Relaxed structures: HfTi5N4O6

In HfTi5N4O6, one Ti atom in 15 (site 2 of 5) was replaced by V, Ge or Zr. All runs used one cell of 48 atoms, in which the atoms and the lattice relaxed.

HfTi5N4O6 (Cm), relaxed in HSE06:
{"group": "Cm", "cell": {"a": 9.912, "b": 3.854, "c": 9.858, "beta": 90.62}, "sites": [["Hf", "2a", 0.3588, 0.5, 0.0605], ["N", "2a", 0.1914, 0.5, 0.9129], ["N", "2a", 0.195, 0.5, 0.5764], ["N", "2a", 0.296, 0, 0.082], ["N", "2a", 0.3044, 0, 0.4266], ["O", "2a", 0.0444, 0, 0.3826], ["O", "2a", 0.0528, 0, 0.1164], ["O", "2a", 0.2486, 0.5, 0.2575], ["O", "2a", 0.2521, 0, 0.7479], ["O", "2a", 0.4555, 0.5, 0.6152], ["O", "2a", 0.4592, 0.5, 0.877], ["Ti", "2a", 0.1437, 0, 0.9389], ["Ti", "2a", 0.1442, 0, 0.5509], ["Ti", "2a", 0.1969, 0, 0.2543], ["Ti", "2a", 0.3022, 0.5, 0.7489], ["Ti", "2a", 0.3549, 0.5, 0.4521]]}

HfTi5N4O6 (Cm), relaxed in PBEsol:
{"group": "Cm", "cell": {"a": 9.874, "b": 3.859, "c": 9.844, "beta": 90.51}, "sites": [["Hf", "2a", 0.3586, 0.5, 0.06], ["N", "2a", 0.1899, 0.5, 0.9141], ["N", "2a", 0.1933, 0.5, 0.5759], ["N", "2a", 0.2973, 0, 0.0809], ["N", "2a", 0.3063, 0, 0.4271], ["O", "2a", 0.0442, 0, 0.3817], ["O", "2a", 0.0524, 0, 0.1177], ["O", "2a", 0.2491, 0.5, 0.2573], ["O", "2a", 0.2515, 0, 0.7475], ["O", "2a", 0.4558, 0.5, 0.6166], ["O", "2a", 0.4589, 0.5, 0.8762], ["Ti", "2a", 0.1439, 0, 0.939], ["Ti", "2a", 0.1443, 0, 0.5513], ["Ti", "2a", 0.1983, 0, 0.2544], ["Ti", "2a", 0.301, 0.5, 0.7487], ["Ti", "2a", 0.3552, 0.5, 0.4516]]}

HfTi5N4O6 (Cm), relaxed in r2SCAN+rVV10:
{"group": "Cm", "cell": {"a": 9.89, "b": 3.863, "c": 9.866, "beta": 90.55}, "sites": [["Hf", "2a", 0.359, 0.5, 0.0605], ["N", "2a", 0.1899, 0.5, 0.9138], ["N", "2a", 0.1932, 0.5, 0.5763], ["N", "2a", 0.298, 0, 0.0814], ["N", "2a", 0.3063, 0, 0.4267], ["O", "2a", 0.044, 0, 0.3818], ["O", "2a", 0.0525, 0, 0.1174], ["O", "2a", 0.2487, 0.5, 0.2572], ["O", "2a", 0.2519, 0, 0.7477], ["O", "2a", 0.4558, 0.5, 0.6164], ["O", "2a", 0.4588, 0.5, 0.8767], ["Ti", "2a", 0.1436, 0, 0.9387], ["Ti", "2a", 0.1437, 0, 0.552], ["Ti", "2a", 0.1979, 0, 0.2542], ["Ti", "2a", 0.3013, 0.5, 0.7486], ["Ti", "2a", 0.3556, 0.5, 0.4508]]}

V substituting for Ti (site 2 of 5) in HfTi5N4O6 (Cm), 1 in 15, spin-polarized, relaxed in HSE06:
48
Lattice="4.9602 -5.7801 0.0375 -4.9602 -5.7801 -0.0375 -0.0758 0 -9.8461" pbc="T T T"
Hf -3.628 -5.78 -9.268
Hf 1.331 -7.706 -9.233
Hf 1.331 -3.855 -9.233
N -3.002 -7.706 -9.064
N -3.002 -3.854 -9.064
N 1.962 -5.78 -9.033
O -0.59 -7.711 -8.703
O 4.371 -5.78 -8.683
O -0.59 -3.849 -8.703
Ti -2.017 -7.696 -7.348
O 2.431 -7.711 -7.289
O -2.537 -5.78 -7.321
Ti 2.96 -5.78 -7.309
Ti -2.017 -3.864 -7.348
O 2.431 -3.849 -7.289
O -0.493 -7.705 -6.088
O 4.449 -5.78 -6.062
O -0.493 -3.856 -6.088
N -3.072 -7.695 -5.662
N -3.072 -3.865 -5.662
N 1.884 -5.78 -5.631
Ti 1.387 -7.736 -5.389
Ti 1.387 -3.824 -5.389
V -3.545 -5.78 -5.336
Ti -1.466 -7.714 -4.431
Ti 3.449 -5.78 -4.449
Ti -1.466 -3.846 -4.431
N 2.986 -7.707 -4.156
N -1.961 -5.78 -4.194
N 2.986 -3.853 -4.156
O -4.522 -5.78 -3.872
O 0.405 -7.727 -3.785
O 0.405 -3.833 -3.785
O -2.511 -7.708 -2.5
Ti 1.945 -7.703 -2.458
Ti -2.984 -5.78 -2.459
O 2.429 -5.78 -2.463
O -2.511 -3.852 -2.5
Ti 1.945 -3.857 -2.458
O -4.543 -5.78 -1.264
O 0.405 -7.707 -1.205
O 0.405 -3.853 -1.205
N -1.89 -5.78 -0.872
N 3.063 -7.706 -0.839
N 3.063 -3.854 -0.839
Ti -1.422 -7.719 -0.606
Ti 3.531 -5.78 -0.576
Ti -1.422 -3.841 -0.606

V substituting for Ti (site 2 of 5) in HfTi5N4O6 (Cm), 1 in 15, spin-polarized, relaxed in PBEsol:
48
Lattice="4.9316 -5.7861 0.0278 -4.9316 -5.7861 -0.0278 -0.0561 0 -9.8407" pbc="T T T"
Hf -3.582 -5.786 -9.252
Hf 1.345 -7.711 -9.239
Hf 1.345 -3.862 -9.239
N -2.981 -7.718 -9.07
N -2.981 -3.854 -9.07
N 1.96 -5.786 -9.036
O -0.565 -7.73 -8.686
O 4.371 -5.786 -8.672
O -0.565 -3.842 -8.686
Ti -2.003 -7.707 -7.35
O 2.432 -7.724 -7.288
O -2.504 -5.786 -7.321
Ti 2.955 -5.786 -7.301
Ti -2.003 -3.865 -7.35
O 2.432 -3.849 -7.288
O -0.483 -7.702 -6.094
O 4.456 -5.786 -6.063
O -0.483 -3.87 -6.094
N -3.09 -7.68 -5.658
N -3.09 -3.893 -5.658
N 1.864 -5.786 -5.63
Ti 1.387 -7.747 -5.399
Ti 1.387 -3.825 -5.399
V -3.477 -5.786 -5.299
Ti -1.457 -7.721 -4.432
Ti 3.439 -5.786 -4.448
Ti -1.457 -3.851 -4.432
N 2.992 -7.719 -4.168
N -1.926 -5.786 -4.182
N 2.992 -3.853 -4.168
O 0.404 -7.736 -3.776
O -4.48 -5.786 -3.84
O 0.404 -3.836 -3.776
O -2.497 -7.717 -2.49
Ti 1.947 -7.711 -2.469
O 2.428 -5.786 -2.474
O -2.497 -3.856 -2.49
Ti 1.947 -3.861 -2.469
Ti -2.952 -5.786 -2.43
O -4.51 -5.786 -1.258
O 0.405 -7.711 -1.215
O 0.405 -3.861 -1.215
N 3.061 -7.711 -0.834
N -1.857 -5.786 -0.846
N 3.061 -3.861 -0.834
Ti -1.418 -7.733 -0.608
Ti 3.509 -5.786 -0.579
Ti -1.418 -3.839 -0.608

V substituting for Ti (site 2 of 5) in HfTi5N4O6 (Cm), 1 in 15, spin-polarized, relaxed in r2SCAN:
48
Lattice="4.9598 -5.7991 0.0322 -4.9598 -5.7991 -0.0322 -0.065 0 -9.8828" pbc="T T T"
Hf 1.342 -7.73 -9.271
Hf -3.615 -5.799 -9.296
Hf 1.342 -3.868 -9.271
N -3.005 -7.733 -9.103
N 1.961 -5.799 -9.071
N -3.005 -3.865 -9.103
O -0.575 -7.74 -8.729
O 4.387 -5.799 -8.712
O -0.575 -3.858 -8.729
Ti -2.016 -7.722 -7.379
O -2.526 -5.799 -7.354
Ti -2.016 -3.876 -7.379
O 2.44 -7.738 -7.322
Ti 2.966 -5.799 -7.338
O 2.44 -3.86 -7.322
O -0.487 -7.725 -6.115
O 4.468 -5.799 -6.088
O -0.487 -3.873 -6.115
N -3.089 -7.712 -5.686
N 1.88 -5.799 -5.656
N -3.089 -3.886 -5.686
Ti 1.387 -7.764 -5.42
Ti 1.387 -3.834 -5.42
V -3.536 -5.799 -5.346
Ti 3.457 -5.799 -4.463
Ti -1.461 -7.737 -4.444
Ti -1.461 -3.861 -4.444
N 3 -7.735 -4.177
N -1.948 -5.799 -4.204
N 3 -3.863 -4.177
O -4.518 -5.799 -3.868
O 0.405 -7.752 -3.795
O 0.405 -3.846 -3.795
O -2.511 -7.733 -2.506
Ti 1.953 -7.728 -2.472
Ti -2.976 -5.799 -2.457
O 2.434 -5.799 -2.479
O -2.511 -3.865 -2.506
Ti 1.953 -3.87 -2.472
O -4.538 -5.799 -1.262
O 0.409 -7.731 -1.211
O 0.409 -3.867 -1.211
N -1.878 -5.799 -0.863
N 3.073 -7.73 -0.839
N 3.073 -3.868 -0.839
Ti -1.42 -7.747 -0.609
Ti 3.533 -5.799 -0.58
Ti -1.42 -3.851 -0.609

V substituting for Ti (site 2 of 5) in HfTi5N4O6 (Cm), 1 in 15, spin-polarized, relaxed in r2SCAN+rVV10:
48
Lattice="4.9439 -5.7939 0.0311 -4.9439 -5.7939 -0.0311 -0.0627 0 -9.856" pbc="T T T"
Hf -3.604 -5.794 -9.27
Hf 1.339 -7.723 -9.245
Hf 1.339 -3.865 -9.245
N -3 -7.726 -9.078
N -3 -3.862 -9.078
N 1.95 -5.794 -9.047
O -0.574 -7.733 -8.702
O 4.373 -5.794 -8.687
O -0.574 -3.855 -8.702
Ti -2.011 -7.715 -7.357
Ti -2.011 -3.872 -7.357
O 2.437 -7.731 -7.301
O -2.52 -5.794 -7.328
Ti 2.957 -5.794 -7.318
O 2.437 -3.857 -7.301
O -0.482 -7.716 -6.101
O 4.46 -5.794 -6.074
O -0.482 -3.872 -6.101
N -3.084 -7.707 -5.669
N -3.084 -3.881 -5.669
N 1.87 -5.794 -5.639
Ti 1.383 -7.755 -5.411
Ti 1.383 -3.833 -5.411
V -3.521 -5.794 -5.338
Ti -1.455 -7.731 -4.426
Ti 3.454 -5.794 -4.445
Ti -1.455 -3.857 -4.426
N 3 -7.727 -4.167
N -1.936 -5.794 -4.194
N 3 -3.86 -4.167
O -4.502 -5.794 -3.852
O 0.405 -7.744 -3.781
O 0.405 -3.844 -3.781
O -2.504 -7.726 -2.5
Ti 1.949 -7.721 -2.468
Ti -2.965 -5.794 -2.453
O 2.427 -5.794 -2.473
O -2.504 -3.861 -2.5
Ti 1.949 -3.866 -2.468
O -4.525 -5.794 -1.261
O 0.407 -7.725 -1.211
O 0.407 -3.863 -1.211
N -1.867 -5.794 -0.859
N 3.068 -7.723 -0.836
N 3.068 -3.864 -0.836
Ti -1.417 -7.739 -0.609
Ti 3.52 -5.794 -0.583
Ti -1.417 -3.848 -0.609

Ge substituting for Ti (site 2 of 5) in HfTi5N4O6 (Cm), 1 in 15, relaxed in HSE06:
48
Lattice="4.9772 -5.7214 0.0148 -4.9772 -5.7214 -0.0148 -0.0302 0 -9.9165" pbc="T T T"
Hf 1.38 -7.62 -9.323
Hf -3.57 -5.721 -9.332
Hf 1.38 -3.823 -9.323
N -2.945 -7.646 -9.138
N 2.043 -5.721 -9.057
N -2.945 -3.797 -9.138
O -0.529 -7.706 -8.777
O -0.529 -3.737 -8.777
O 4.459 -5.721 -8.719
O -2.263 -5.721 -7.568
Ti -1.949 -7.591 -7.429
Ti 3.007 -5.721 -7.351
Ti -1.949 -3.852 -7.429
O 2.449 -7.645 -7.31
O 2.449 -3.797 -7.31
O -0.472 -7.644 -6.113
O 4.495 -5.721 -6.067
O -0.472 -3.798 -6.113
N -3.1 -7.472 -5.756
N -3.1 -3.97 -5.756
N 1.911 -5.721 -5.666
Ti 1.414 -7.687 -5.455
Ti 1.414 -3.755 -5.455
Ge -3.695 -5.721 -5.368
Ti -1.418 -7.577 -4.443
Ti 3.439 -5.721 -4.396
Ti -1.418 -3.866 -4.443
N 2.967 -7.679 -4.222
N 2.967 -3.764 -4.222
N -1.913 -5.721 -4.106
O 0.415 -7.664 -3.825
O -4.584 -5.721 -3.797
O 0.415 -3.779 -3.825
O 2.455 -5.721 -2.569
O -2.52 -7.639 -2.475
Ti 1.941 -7.642 -2.492
Ti -3.004 -5.721 -2.468
O -2.52 -3.803 -2.475
Ti 1.941 -3.801 -2.492
O 0.41 -7.612 -1.224
O -4.567 -5.721 -1.213
O 0.41 -3.83 -1.224
N 3.063 -7.6 -0.869
N -1.891 -5.721 -0.86
N 3.063 -3.842 -0.869
Ti -1.423 -7.65 -0.608
Ti -1.423 -3.793 -0.608
Ti 3.589 -5.721 -0.543

Ge substituting for Ti (site 2 of 5) in HfTi5N4O6 (Cm), 1 in 15, relaxed in PBEsol:
48
Lattice="4.9594 -5.7358 0.0107 -4.9594 -5.7358 -0.0107 -0.022 0 -9.8931" pbc="T T T"
Hf 1.389 -7.639 -9.306
Hf -3.548 -5.736 -9.309
Hf 1.389 -3.832 -9.306
N -2.939 -7.662 -9.122
N 2.035 -5.736 -9.061
N -2.939 -3.809 -9.122
O -0.513 -7.705 -8.74
O 4.456 -5.736 -8.696
O -0.513 -3.766 -8.74
O -2.288 -5.736 -7.516
Ti -1.956 -7.62 -7.405
Ti -1.956 -3.852 -7.405
O 2.444 -7.661 -7.307
Ti 2.996 -5.736 -7.336
O 2.444 -3.811 -7.307
O -0.464 -7.68 -6.105
O 4.48 -5.736 -6.067
O -0.464 -3.791 -6.105
N -3.105 -7.521 -5.733
N 1.89 -5.736 -5.657
N -3.105 -3.951 -5.733
Ti 1.4 -7.702 -5.45
Ge -3.653 -5.736 -5.355
Ti 1.4 -3.77 -5.45
Ti -1.414 -7.614 -4.418
Ti 3.432 -5.736 -4.386
Ti -1.414 -3.858 -4.418
N 2.978 -7.691 -4.214
N 2.978 -3.781 -4.214
N -1.924 -5.736 -4.139
O 0.413 -7.668 -3.798
O -4.574 -5.736 -3.776
O 0.413 -3.804 -3.798
O -2.492 -7.654 -2.481
Ti 1.954 -7.66 -2.487
Ti -2.988 -5.736 -2.463
O 2.463 -5.736 -2.544
O -2.492 -3.818 -2.481
Ti 1.954 -3.811 -2.487
O 0.416 -7.636 -1.229
O -4.544 -5.736 -1.222
O 0.416 -3.836 -1.229
N 3.072 -7.628 -0.857
N 3.072 -3.843 -0.857
N -1.867 -5.736 -0.848
Ti -1.414 -7.664 -0.601
Ti 3.569 -5.736 -0.553
Ti -1.414 -3.808 -0.601

Ge substituting for Ti (site 2 of 5) in HfTi5N4O6 (Cm), 1 in 15, relaxed in r2SCAN:
48
Lattice="4.9812 -5.7439 0.012 -4.9812 -5.7439 -0.012 -0.0245 0 -9.9457" pbc="T T T"
Hf 1.388 -7.651 -9.35
Hf -3.567 -5.744 -9.358
Hf 1.388 -3.837 -9.35
N -2.955 -7.675 -9.168
N -2.955 -3.813 -9.168
N 2.039 -5.744 -9.096
O -0.518 -7.733 -8.794
O -0.518 -3.755 -8.794
O 4.474 -5.744 -8.742
O -2.265 -5.744 -7.587
Ti -1.957 -7.623 -7.447
Ti 3.01 -5.744 -7.377
Ti -1.957 -3.865 -7.447
O 2.452 -7.674 -7.34
O 2.452 -3.814 -7.34
O -0.468 -7.682 -6.134
O 4.504 -5.744 -6.091
O -0.468 -3.806 -6.134
N -3.115 -7.506 -5.773
N -3.115 -3.981 -5.773
N 1.903 -5.744 -5.687
Ti 1.409 -7.717 -5.48
Ti 1.409 -3.771 -5.48
Ge -3.694 -5.744 -5.382
Ti -1.417 -7.613 -4.446
Ti 3.447 -5.744 -4.407
Ti -1.417 -3.875 -4.446
N 2.982 -7.707 -4.237
N 2.982 -3.781 -4.237
N -1.92 -5.744 -4.136
O 0.416 -7.689 -3.827
O -4.588 -5.744 -3.804
O 0.416 -3.799 -3.827
O 2.466 -5.744 -2.567
O -2.515 -7.667 -2.488
Ti 1.953 -7.672 -2.5
Ti -3.001 -5.744 -2.474
O -2.515 -3.82 -2.488
Ti 1.953 -3.816 -2.5
O 0.417 -7.643 -1.227
O -4.564 -5.744 -1.218
O 0.417 -3.845 -1.227
N 3.077 -7.634 -0.866
N -1.881 -5.744 -0.856
N 3.077 -3.854 -0.866
Ti -1.42 -7.679 -0.606
Ti 3.591 -5.744 -0.551
Ti -1.42 -3.809 -0.606

Ge substituting for Ti (site 2 of 5) in HfTi5N4O6 (Cm), 1 in 15, relaxed in r2SCAN+rVV10:
48
Lattice="4.9665 -5.7392 0.0121 -4.9665 -5.7392 -0.0121 -0.0246 0 -9.9159" pbc="T T T"
Hf 1.383 -7.645 -9.321
Hf -3.559 -5.739 -9.328
Hf 1.383 -3.834 -9.321
N -2.951 -7.667 -9.141
N 2.026 -5.739 -9.072
N -2.951 -3.811 -9.141
O -0.518 -7.73 -8.764
O -0.518 -3.748 -8.764
O 4.458 -5.739 -8.715
O -2.264 -5.739 -7.556
Ti -1.955 -7.618 -7.424
Ti 2.999 -5.739 -7.355
Ti -1.955 -3.86 -7.424
O 2.447 -7.667 -7.319
O 2.447 -3.811 -7.319
O -0.465 -7.676 -6.118
O 4.493 -5.739 -6.077
O -0.465 -3.802 -6.118
N -3.113 -7.506 -5.752
N -3.113 -3.972 -5.752
N 1.89 -5.739 -5.669
Ti 1.403 -7.71 -5.467
Ti 1.403 -3.769 -5.467
Ge -3.678 -5.739 -5.37
Ti -1.412 -7.61 -4.428
Ti 3.441 -5.739 -4.393
Ti -1.412 -3.868 -4.428
N 2.982 -7.697 -4.224
N 2.982 -3.781 -4.224
N -1.912 -5.739 -4.131
O 0.414 -7.683 -3.81
O -4.574 -5.739 -3.79
O 0.414 -3.795 -3.81
O 2.46 -5.739 -2.553
O -2.506 -7.66 -2.483
Ti 1.95 -7.665 -2.493
Ti -2.992 -5.739 -2.469
O -2.506 -3.818 -2.483
Ti 1.95 -3.813 -2.493
O 0.416 -7.634 -1.227
O -4.551 -5.739 -1.219
O 0.416 -3.844 -1.227
N 3.074 -7.63 -0.861
N -1.871 -5.739 -0.852
N 3.074 -3.848 -0.861
Ti -1.416 -7.671 -0.606
Ti 3.577 -5.739 -0.556
Ti -1.416 -3.807 -0.606

Zr substituting for Ti (site 2 of 5) in HfTi5N4O6 (Cm), 1 in 15, relaxed in HSE06:
48
Lattice="4.9858 -5.7968 0.0136 -4.9858 -5.7968 -0.0136 -0.0279 0 -9.8955" pbc="T T T"
Hf 1.383 -7.731 -9.314
Hf -3.597 -5.797 -9.316
Hf 1.383 -3.862 -9.314
N -2.963 -7.731 -9.098
N 2 -5.797 -9.102
N -2.963 -3.862 -9.098
O -0.536 -7.769 -8.752
O -0.536 -3.825 -8.752
O 4.439 -5.797 -8.71
Ti -1.949 -7.771 -7.407
O 2.486 -7.713 -7.368
O -2.443 -5.797 -7.395
Ti 2.958 -5.797 -7.377
O 2.486 -3.881 -7.368
Ti -1.949 -3.823 -7.407
O -0.442 -7.745 -6.105
O 4.414 -5.797 -6.086
O -0.442 -3.849 -6.105
N -2.987 -7.796 -5.714
N 1.898 -5.797 -5.67
N -2.987 -3.797 -5.714
Zr -3.605 -5.797 -5.521
Ti 1.434 -7.71 -5.419
Ti 1.434 -3.884 -5.419
Ti -1.429 -7.738 -4.441
Ti 3.502 -5.797 -4.355
Ti -1.429 -3.856 -4.441
N 3.022 -7.727 -4.157
N 3.022 -3.866 -4.157
N -1.922 -5.797 -4.137
O 0.441 -7.748 -3.81
O 0.441 -3.845 -3.81
O -4.633 -5.797 -3.748
O -2.53 -7.733 -2.484
Ti 1.959 -7.737 -2.478
Ti -3.02 -5.797 -2.484
O 2.447 -5.797 -2.492
O -2.53 -3.86 -2.484
Ti 1.959 -3.856 -2.478
O 0.393 -7.726 -1.22
O -4.587 -5.797 -1.199
O 0.393 -3.868 -1.22
N 3.07 -7.725 -0.853
N -1.917 -5.797 -0.862
N 3.07 -3.868 -0.853
Ti -1.436 -7.736 -0.613
Ti 3.56 -5.797 -0.57
Ti -1.436 -3.858 -0.613

Zr substituting for Ti (site 2 of 5) in HfTi5N4O6 (Cm), 1 in 15, relaxed in PBEsol:
48
Lattice="4.9671 -5.8053 0.0102 -4.9671 -5.8053 -0.0102 -0.021 0 -9.8787" pbc="T T T"
Hf 1.386 -7.744 -9.303
Hf -3.577 -5.805 -9.3
Hf 1.386 -3.866 -9.303
N -2.959 -7.741 -9.09
N 1.983 -5.805 -9.1
N -2.959 -3.869 -9.09
O -0.524 -7.779 -8.726
O 4.43 -5.805 -8.687
O -0.524 -3.831 -8.726
Ti -1.95 -7.78 -7.391
O 2.474 -7.725 -7.359
O -2.427 -5.805 -7.385
Ti 2.934 -5.805 -7.369
O 2.474 -3.886 -7.359
Ti -1.95 -3.83 -7.391
O -0.433 -7.758 -6.102
O 4.4 -5.805 -6.087
O -0.433 -3.852 -6.102
N -2.988 -7.806 -5.697
N 1.877 -5.805 -5.657
N -2.988 -3.804 -5.697
Zr -3.587 -5.805 -5.51
Ti 1.429 -7.721 -5.415
Ti 1.429 -3.89 -5.415
Ti -1.421 -7.75 -4.425
Ti 3.49 -5.805 -4.353
Ti -1.421 -3.86 -4.425
N 3.03 -7.738 -4.158
N 3.03 -3.873 -4.158
N -1.896 -5.805 -4.138
O 0.44 -7.758 -3.79
O 0.44 -3.853 -3.79
O -4.61 -5.805 -3.727
O -2.511 -7.743 -2.485
Ti 1.965 -7.748 -2.476
Ti -2.998 -5.805 -2.479
O 2.441 -5.805 -2.485
O -2.511 -3.867 -2.485
Ti 1.965 -3.863 -2.476
O 0.397 -7.742 -1.227
O -4.566 -5.805 -1.203
O 0.397 -3.868 -1.227
N 3.074 -7.737 -0.841
N -1.895 -5.805 -0.846
N 3.074 -3.873 -0.841
Ti -1.432 -7.746 -0.61
Ti 3.543 -5.805 -0.573
Ti -1.432 -3.865 -0.61

Zr substituting for Ti (site 2 of 5) in HfTi5N4O6 (Cm), 1 in 15, relaxed in r2SCAN:
48
Lattice="4.9911 -5.817 0.0111 -4.9911 -5.817 -0.0111 -0.0228 0 -9.9296" pbc="T T T"
Hf 1.389 -7.758 -9.348
Hf -3.597 -5.817 -9.346
Hf 1.389 -3.876 -9.348
N -2.975 -7.758 -9.133
N 1.993 -5.817 -9.141
N -2.975 -3.876 -9.133
O -0.526 -7.795 -8.776
O -0.526 -3.839 -8.776
O 4.453 -5.817 -8.735
Ti -1.955 -7.798 -7.434
O 2.489 -7.74 -7.4
O -2.442 -5.817 -7.425
Ti 2.955 -5.817 -7.407
O 2.489 -3.894 -7.4
Ti -1.955 -3.836 -7.434
O -0.437 -7.773 -6.13
O 4.42 -5.817 -6.112
O -0.437 -3.861 -6.13
N -2.998 -7.824 -5.733
N 1.89 -5.817 -5.692
N -2.998 -3.81 -5.733
Zr -3.608 -5.817 -5.543
Ti 1.432 -7.737 -5.444
Ti 1.432 -3.897 -5.444
Ti -1.425 -7.767 -4.449
Ti 3.51 -5.817 -4.37
Ti -1.425 -3.867 -4.449
N 3.038 -7.753 -4.173
N -1.911 -5.817 -4.154
N 3.038 -3.881 -4.173
O 0.442 -7.781 -3.816
O -4.633 -5.817 -3.753
O 0.442 -3.853 -3.816
O -2.529 -7.76 -2.494
Ti 1.969 -7.764 -2.487
Ti -3.015 -5.817 -2.492
O 2.448 -5.817 -2.5
O -2.529 -3.875 -2.494
Ti 1.969 -3.87 -2.487
O 0.399 -7.755 -1.225
O -4.587 -5.817 -1.201
O 0.399 -3.879 -1.225
N -1.91 -5.817 -0.855
N 3.082 -7.752 -0.85
N 3.082 -3.882 -0.85
Ti -1.435 -7.762 -0.614
Ti 3.565 -5.817 -0.574
Ti -1.435 -3.872 -0.614

Zr substituting for Ti (site 2 of 5) in HfTi5N4O6 (Cm), 1 in 15, relaxed in r2SCAN+rVV10:
48
Lattice="4.9768 -5.8117 0.0111 -4.9768 -5.8117 -0.0111 -0.0228 0 -9.9032" pbc="T T T"
Hf 1.384 -7.752 -9.322
Hf -3.588 -5.812 -9.319
Hf 1.384 -3.872 -9.322
N -2.972 -7.751 -9.11
N 1.981 -5.812 -9.119
N -2.972 -3.873 -9.11
O -0.526 -7.79 -8.751
O -0.526 -3.833 -8.751
O 4.439 -5.812 -8.708
Ti -1.951 -7.79 -7.412
O 2.482 -7.733 -7.378
O -2.428 -5.812 -7.405
Ti 2.943 -5.812 -7.388
O 2.482 -3.891 -7.378
Ti -1.951 -3.833 -7.412
O -0.435 -7.768 -6.117
O 4.406 -5.812 -6.098
O -0.435 -3.855 -6.117
N -2.995 -7.816 -5.716
N 1.877 -5.812 -5.675
N -2.995 -3.807 -5.716
Zr -3.598 -5.812 -5.53
Ti 1.427 -7.731 -5.434
Ti 1.427 -3.893 -5.434
Ti -1.42 -7.761 -4.432
Ti 3.499 -5.812 -4.356
Ti -1.42 -3.863 -4.432
N 3.036 -7.746 -4.163
N 3.036 -3.877 -4.163
N -1.899 -5.812 -4.144
O 0.44 -7.772 -3.802
O 0.44 -3.852 -3.802
O -4.619 -5.812 -3.738
O -2.522 -7.752 -2.489
Ti 1.965 -7.756 -2.482
Ti -3.006 -5.812 -2.486
O 2.44 -5.812 -2.491
O -2.522 -3.871 -2.489
Ti 1.965 -3.867 -2.482
O 0.398 -7.746 -1.226
O -4.573 -5.812 -1.201
O 0.398 -3.877 -1.226
N -1.898 -5.812 -0.851
N 3.08 -7.746 -0.846
N 3.08 -3.878 -0.846
Ti -1.432 -7.754 -0.615
Ti 3.554 -5.812 -0.576
Ti -1.432 -3.869 -0.615
